Relaxed structures: HfTiMo2Si4

One point defect at a time was put into HfTiMo2Si4: Hf-on-Ti antisite; N interstitial. The perfect cell has 32 atoms. Its lattice was held, and the atoms relaxed.

HfTiMo2Si4 (Pm), relaxed in r2SCAN (VASP):
{"group": "Pm", "cell": {"a": 4.925, "b": 3.895, "c": 6.211, "beta": 90.73}, "sites": [["Hf", "1b", 0.6365, 0.5, 0.6767], ["Mo", "1a", 0.1303, 0, 0.8226], ["Mo", "1a", 0.3683, 0, 0.3243], ["Si", "1a", 0.6367, 0, 0.9681], ["Si", "1a", 0.8674, 0, 0.4454], ["Si", "1b", 0.1433, 0.5, 0.5318], ["Si", "1b", 0.3536, 0.5, 0.0566], ["Ti", "1b", 0.864, 0.5, 0.1746]]}

HfTiMo2Si4 (Pm), relaxed in PBEsol (VASP):
{"group": "Pm", "cell": {"a": 4.906, "b": 3.908, "c": 6.137, "beta": 90.84}, "sites": [["Hf", "1b", 0.6387, 0.5, 0.6764], ["Mo", "1a", 0.1326, 0, 0.8235], ["Mo", "1a", 0.3659, 0, 0.3241], ["Si", "1a", 0.6395, 0, 0.9681], ["Si", "1a", 0.8655, 0, 0.4445], ["Si", "1b", 0.1451, 0.5, 0.5339], ["Si", "1b", 0.3502, 0.5, 0.0551], ["Ti", "1b", 0.8625, 0.5, 0.1743]]}

A neutral Hf-on-Ti antisite in HfTiMo2Si4 (Pm), 32-atom cell, relaxed in r2SCAN (VASP) (doubtful: the cells may differ in a second way, such as a distortion that only some of them made, so their differences needn't come from the stated change):
32
Lattice="0 -7.7907 0 4.9649 0 6.2415 -4.8841 3.8954 6.1799" pbc="T T T"
Hf 0.701 -5.843 1.051
Ti 0.662 -1.948 1.117
Si 0.645 -3.877 2.826
Si 0.645 -0.018 2.826
Si -0.736 -1.948 3.297
Si -0.668 -5.843 3.361
Hf -3.081 -1.948 4.147
Hf 1.81 -5.843 4.186
Hf 1.795 -1.948 4.246
Hf -3.14 1.948 4.175
Mo -0.58 -4.079 5.159
Mo -0.58 0.184 5.159
Si -3.051 -3.925 5.954
Si 1.836 -3.879 6.021
Si -3.051 0.029 5.954
Si 1.836 -0.017 6.021
Si 3.284 -5.843 6.327
Si -1.552 -1.948 6.325
Si 3.198 -1.948 6.733
Si -1.751 1.948 6.737
Ti 0.737 1.948 7.245
Ti 0.705 -1.948 7.346
Mo 3.13 -4.065 8.214
Mo -1.788 -3.738 8.206
Mo -1.788 -0.157 8.206
Mo 3.13 0.17 8.214
Si 0.693 -3.904 8.988
Si 0.693 0.008 8.988
Si -0.74 1.948 9.354
Si -0.592 -1.948 9.737
Mo -0.555 0.187 11.31
Mo -0.555 3.709 11.31

A neutral Hf-on-Ti antisite in HfTiMo2Si4 (Pm), 32-atom cell, relaxed in PBEsol (VASP) (doubtful: the cells may differ in a second way, such as a distortion that only some of them made, so their differences needn't come from the stated change):
32
Lattice="0 -7.8164 0 4.952 0 6.1717 -4.8593 3.9082 6.1012" pbc="T T T"
Hf 0.703 -5.862 1.028
Ti 0.671 -1.954 1.11
Si 0.665 -3.89 2.782
Si 0.665 -0.018 2.782
Si -0.682 -5.862 3.291
Si -0.711 -1.954 3.292
Hf 1.796 -5.862 4.149
Hf -3.079 -1.954 4.086
Hf -3.133 1.954 4.11
Hf 1.795 -1.954 4.203
Mo -0.595 -4.065 5.075
Mo -0.595 0.157 5.075
Si -3.052 -3.943 5.874
Si -3.052 0.035 5.874
Si 1.817 -3.891 5.964
Si 1.817 -0.017 5.964
Si -1.536 -1.954 6.244
Si 3.254 -5.862 6.321
Si -1.719 1.954 6.627
Si 3.202 -1.954 6.654
Ti 0.744 1.954 7.165
Ti 0.709 -1.954 7.258
Mo 3.163 -4.003 8.138
Mo -1.756 -3.761 8.101
Mo -1.756 -0.147 8.101
Mo 3.163 0.095 8.138
Si 0.714 -3.916 8.869
Si 0.714 0.007 8.869
Si -0.727 1.954 9.249
Si -0.596 -1.954 9.615
Mo -0.561 0.172 11.181
Mo -0.561 3.736 11.181

A neutral N interstitial in HfTiMo2Si4 (Pm), 32-atom cell, relaxed in r2SCAN (VASP):
33
Lattice="0 -7.7907 0 4.9649 0 6.2415 -4.8841 3.8954 6.1799" pbc="T T T"
Ti 0.695 -5.681 1.055
Ti 0.695 -2.11 1.055
Si 0.677 0 2.609
Si 0.518 -3.895 2.826
Si -0.706 -5.859 3.235
Si -0.706 -1.932 3.235
Hf 1.816 -5.916 4.175
Hf -3.101 -1.944 4.206
Hf 1.816 -1.875 4.175
Hf -3.101 1.944 4.206
N 2.555 -3.895 4.5
Mo -0.534 0 4.889
Mo -0.768 -3.895 5.077
Si -3.203 -3.895 6.036
Si 1.611 -3.895 6.026
Si -2.889 0 6.035
Si 1.805 0 5.983
Si 3.236 -5.863 6.611
Si -1.65 -1.939 6.555
Si 3.236 -1.928 6.611
Si -1.65 1.939 6.555
Ti 0.748 -1.86 7.283
Ti 0.748 1.86 7.283
Mo -1.763 -3.895 8.128
Mo 3.115 -3.895 8.194
Mo 3.187 0 8.183
Mo -1.816 0 8.619
Si 0.739 -3.895 8.894
Si 0.743 0 9.023
Si -0.605 -2.031 9.456
Si -0.605 2.031 9.456
Mo -0.623 -3.895 11.232
Mo -0.411 0 11.378

A neutral N interstitial in HfTiMo2Si4 (Pm), 32-atom cell, relaxed in PBEsol (VASP):
33
Lattice="0 -7.8164 0 4.952 0 6.1717 -4.8593 3.9082 6.1012" pbc="T T T"
Ti 0.703 -5.693 1.055
Ti 0.703 -2.123 1.055
Si 0.691 0 2.576
Si 0.529 -3.908 2.803
Si -0.706 -5.876 3.215
Si -0.706 -1.94 3.215
Hf 1.81 -5.933 4.13
Hf -3.095 -1.97 4.148
Hf 1.81 -1.884 4.13
Hf -3.095 1.97 4.148
N 2.521 -3.908 4.411
Mo -0.526 0 4.864
Mo -0.775 -3.908 5.02
Si -2.906 0 5.933
Si 1.816 0 5.912
Si -3.202 -3.908 5.977
Si 1.59 -3.908 5.968
Si 3.249 -5.876 6.523
Si -1.628 -1.927 6.474
Si 3.249 -1.941 6.523
Si -1.628 1.927 6.474
Ti 0.76 -1.851 7.197
Ti 0.76 1.851 7.197
Mo -1.731 -3.908 8.029
Mo 3.121 -3.908 8.089
Mo 3.195 0 8.098
Mo -1.79 0 8.478
Si 0.75 -3.908 8.77
Si 0.762 0 8.923
Si -0.601 -2.036 9.348
Si -0.601 2.036 9.348
Mo -0.6 -3.908 11.106
Mo -0.436 0 11.224
